Relaxed structures: MgLa3Fe

In MgLa3Fe, every Fe atom was replaced by Mn or Ru. Each began in the structure of MgLa3Fe, and the atoms and the lattice relaxed within its symmetry.

MgLa3Fe (Pm-3m), unstable to distortion according to a learned potential, relaxed in PBEsol (VASP):
{"group": "Pm-3m", "cell": {"a": 5.258}, "sites": [["Fe", "1b", 0.5, 0.5, 0.5], ["La", "3c", 0, 0.5, 0.5], ["Mg", "1a", 0, 0, 0]]}

MgLa3Fe (Pm-3m), unstable to distortion according to a learned potential, relaxed in rSCAN (VASP):
{"group": "Pm-3m", "cell": {"a": 5.335}, "sites": [["Fe", "1b", 0.5, 0.5, 0.5], ["La", "3c", 0, 0.5, 0.5], ["Mg", "1a", 0, 0, 0]]}

MgLa3Fe (Pm-3m), unstable to distortion according to a learned potential, relaxed in r2SCAN-L (VASP):
{"group": "Pm-3m", "cell": {"a": 5.356}, "sites": [["Fe", "1b", 0.5, 0.5, 0.5], ["La", "3c", 0, 0.5, 0.5], ["Mg", "1a", 0, 0, 0]]}

MgLa3Fe (Pm-3m), unstable to distortion according to a learned potential, relaxed in HSE06 (VASP):
{"group": "Pm-3m", "cell": {"a": 5.362}, "sites": [["Fe", "1b", 0.5, 0.5, 0.5], ["La", "3c", 0, 0.5, 0.5], ["Mg", "1a", 0, 0, 0]]}

MgLa3Fe (Pm-3m), unstable to distortion according to a learned potential, relaxed in WC (SIESTA):
{"group": "Pm-3m", "cell": {"a": 5.268}, "sites": [["Fe", "1b", 0.5, 0.5, 0.5], ["La", "3c", 0, 0.5, 0.5], ["Mg", "1a", 0, 0, 0]]}

MgLa3Mn (Pm-3m), unstable to distortion according to a learned potential, relaxed in r2SCAN (VASP):
{"group": "Pm-3m", "cell": {"a": 5.315}, "sites": [["La", "3c", 0, 0.5, 0.5], ["Mg", "1a", 0, 0, 0], ["Mn", "1b", 0.5, 0.5, 0.5]]}

MgLa3Mn (Pm-3m), unstable to distortion according to a learned potential, relaxed in PBEsol (VASP):
{"group": "Pm-3m", "cell": {"a": 5.238}, "sites": [["La", "3c", 0, 0.5, 0.5], ["Mg", "1a", 0, 0, 0], ["Mn", "1b", 0.5, 0.5, 0.5]]}

MgLa3Mn (Pm-3m), unstable to distortion according to a learned potential, relaxed in rSCAN (VASP):
{"group": "Pm-3m", "cell": {"a": 5.312}, "sites": [["La", "3c", 0, 0.5, 0.5], ["Mg", "1a", 0, 0, 0], ["Mn", "1b", 0.5, 0.5, 0.5]]}

MgLa3Mn (Pm-3m), unstable to distortion according to a learned potential, relaxed in r2SCAN-L (VASP):
{"group": "Pm-3m", "cell": {"a": 5.339}, "sites": [["La", "3c", 0, 0.5, 0.5], ["Mg", "1a", 0, 0, 0], ["Mn", "1b", 0.5, 0.5, 0.5]]}

MgLa3Mn (Pm-3m), unstable to distortion according to a learned potential, relaxed in WC (SIESTA):
{"group": "Pm-3m", "cell": {"a": 5.255}, "sites": [["La", "3c", 0, 0.5, 0.5], ["Mg", "1a", 0, 0, 0], ["Mn", "1b", 0.5, 0.5, 0.5]]}

MgLa3Ru (Pm-3m), unstable to distortion according to a learned potential, relaxed in PBEsol (VASP):
{"group": "Pm-3m", "cell": {"a": 5.457}, "sites": [["La", "3c", 0, 0.5, 0.5], ["Mg", "1a", 0, 0, 0], ["Ru", "1b", 0.5, 0.5, 0.5]]}

MgLa3Ru (Pm-3m), unstable to distortion according to a learned potential, relaxed in rSCAN (VASP):
{"group": "Pm-3m", "cell": {"a": 5.539}, "sites": [["La", "3c", 0, 0.5, 0.5], ["Mg", "1a", 0, 0, 0], ["Ru", "1b", 0.5, 0.5, 0.5]]}

MgLa3Ru (Pm-3m), unstable to distortion according to a learned potential, relaxed in r2SCAN-L (VASP):
{"group": "Pm-3m", "cell": {"a": 5.553}, "sites": [["La", "3c", 0, 0.5, 0.5], ["Mg", "1a", 0, 0, 0], ["Ru", "1b", 0.5, 0.5, 0.5]]}

MgLa3Ru (Pm-3m), unstable to distortion according to a learned potential, relaxed in HSE06 (VASP):
{"group": "Pm-3m", "cell": {"a": 5.539}, "sites": [["La", "3c", 0, 0.5, 0.5], ["Mg", "1a", 0, 0, 0], ["Ru", "1b", 0.5, 0.5, 0.5]]}

MgLa3Ru (Pm-3m), unstable to distortion according to a learned potential, relaxed in WC (SIESTA):
{"group": "Pm-3m", "cell": {"a": 5.487}, "sites": [["La", "3c", 0, 0.5, 0.5], ["Mg", "1a", 0, 0, 0], ["Ru", "1b", 0.5, 0.5, 0.5]]}

MgLa3Ru (Pm-3m), held on the lattice of MgLa3Fe, relaxed in r2SCAN (VASP):
{"group": "Pm-3m", "cell": {"a": 5.335}, "sites": [["La", "3c", 0, 0.5, 0.5], ["Mg", "1a", 0, 0, 0], ["Ru", "1b", 0.5, 0.5, 0.5]]}

MgLa3Ru (Pm-3m), held on the lattice of MgLa3Fe, relaxed in PBEsol (VASP):
{"group": "Pm-3m", "cell": {"a": 5.258}, "sites": [["La", "3c", 0, 0.5, 0.5], ["Mg", "1a", 0, 0, 0], ["Ru", "1b", 0.5, 0.5, 0.5]]}

MgLa3Ru (Pm-3m), held on the lattice of MgLa3Fe, relaxed in rSCAN (VASP):
{"group": "Pm-3m", "cell": {"a": 5.335}, "sites": [["La", "3c", 0, 0.5, 0.5], ["Mg", "1a", 0, 0, 0], ["Ru", "1b", 0.5, 0.5, 0.5]]}

MgLa3Ru (Pm-3m), held on the lattice of MgLa3Fe, relaxed in r2SCAN-L (VASP):
{"group": "Pm-3m", "cell": {"a": 5.356}, "sites": [["La", "3c", 0, 0.5, 0.5], ["Mg", "1a", 0, 0, 0], ["Ru", "1b", 0.5, 0.5, 0.5]]}

MgLa3Ru (Pm-3m), held on the lattice of MgLa3Fe, relaxed in HSE06 (VASP):
{"group": "Pm-3m", "cell": {"a": 5.362}, "sites": [["La", "3c", 0, 0.5, 0.5], ["Mg", "1a", 0, 0, 0], ["Ru", "1b", 0.5, 0.5, 0.5]]}

MgLa3Ru (Pm-3m), held on the lattice of MgLa3Fe, relaxed in WC (SIESTA):
{"group": "Pm-3m", "cell": {"a": 5.269}, "sites": [["La", "3c", 0, 0.5, 0.5], ["Mg", "1a", 0, 0, 0], ["Ru", "1b", 0.5, 0.5, 0.5]]}
